LaAg8Zn4 (I4/mmm)

The starting structure is a calculated one from the Open Quantum Materials Database.

How was it computed?
We optimised the atoms and lattice with plane-wave r2SCAN in our DFT code, keeping the symmetry. For comparison we relaxed it with PBEsol (our DFT code), the machine-learned potential MACE-MPA-0 and the hybrid HSE06 (our DFT code).

Computing times, on virtual CPUs of a shared AMD EPYC server
Method | k-points | One run
r2SCAN (our DFT code) | 7×7×7 | 2 min on 1 CPU
r2SCAN (VASP) | 7×7×7 | not given
PBEsol (our DFT code) | 7×7×7 | 76 s on 1 CPU
r2SCAN+rVV10+SOC (our DFT code) | 7×7×7 | 1.7 min on 4 CPUs
HSE06 (our DFT code) | 7×7×7 | 75 s on 16 CPUs
MACE-MPA-0 | n/a | under 1 s on 1 CPU
One run is the wall time to compute the 13-atom cell from scratch, at fixed geometry with those k-points, plus any analysis of its bands, orbitals and charges, which differs between methods.

HSE06 tends to make a metal's bands too wide and its moments too large, so a GGA is often nearer to measurement. The density of states is a broadened average over interpolated bands, and can be 20% or more from the value at the Fermi level itself. The k-mesh alone can make changes of about 3% in the density of states, so its trend here is hardly resolved.

Where are the atoms?
data_LaAg8Zn4
_symmetry_space_group_name_H-M 'I4/mmm'
_symmetry_Int_Tables_number 139
_cell_length_a 9.408
_cell_length_b 9.408
_cell_length_c 5.211
_cell_angle_alpha 90
_cell_angle_beta 90
_cell_angle_gamma 90
loop_
_atom_site_label
_atom_site_fract_x
_atom_site_fract_y
_atom_site_fract_z
Zn1 0.25 0.25 0.25
Ag1 0 0.3503 0
Ag2 0 0.2199 0.5
La1 0 0 0

What does the calculation predict?
Property | Method and value
Formation energy (eV/atom) | r2SCAN gives −0.156, PBEsol gives −0.164, MACE-MPA-0 gives −0.166, HSE06 gives −0.168
Bulk modulus (GPa) | PBEsol gives 103, MACE-MPA-0 gives 76
Density of states within 0.4 eV of E_F (states/eV per atom) | r2SCAN gives 0.39, PBEsol gives 0.42, HSE06 gives 0.35

What is known of its stability?
At 0 K, PBEsol finds no imaginary vibration at the zone centre.